Relaxed structures: MgHf2O5

Films of MgHf2O5 with (001) faces were cut to different thicknesses. Each has the bulk's composition, and bare surfaces. Indices refer to the conventional cell of the ordered crystal (Cmcm). The in-plane lattice was held at the bulk's, and all atoms relaxed.

The (001) surface of MgHf2O5 (Cmcm), 5.2 Å film, relaxed in PBE (VASP):
8
Lattice="5.5404 -0.0001 0 -1.4222 3.7063 0 0 0 16.8451" pbc="T T F"
O 0.973 2.499 6.233
Hf 1.305 0.501 6.618
O 3.734 3.559 6.98
O 2.212 0.849 8.423
Mg 2.528 3.096 8.423
O 3.734 3.559 9.865
Hf 1.305 0.501 10.227
O 0.973 2.499 10.612

The (001) surface of MgHf2O5 (Cmcm), 15.7 Å film, relaxed in PBE (VASP):
24
Lattice="5.5404 -0.0001 0 -1.4222 3.7063 0 0 0 27.315" pbc="T T F"
O 1.087 2.543 6.323
Hf 1.362 0.523 6.651
O 3.792 3.581 7.009
Mg 2.433 3.059 8.291
O 2.231 0.856 8.427
O 3.613 3.512 9.861
Hf 1.286 0.494 10.348
O 1.11 2.552 10.36
O 2.925 1.122 11.74
Hf 2.753 3.182 11.743
O 0.437 0.168 12.222
Mg 1.757 0.674 13.658
O 1.894 2.853 13.658
O 0.437 0.168 15.093
O 2.925 1.122 15.575
Hf 2.753 3.182 15.572
Hf 1.286 0.494 16.967
O 1.11 2.552 16.955
O 3.613 3.512 17.454
O 2.231 0.856 18.888
Mg 2.433 3.059 19.024
O 3.792 3.581 20.306
Hf 1.362 0.523 20.664
O 1.087 2.543 20.992
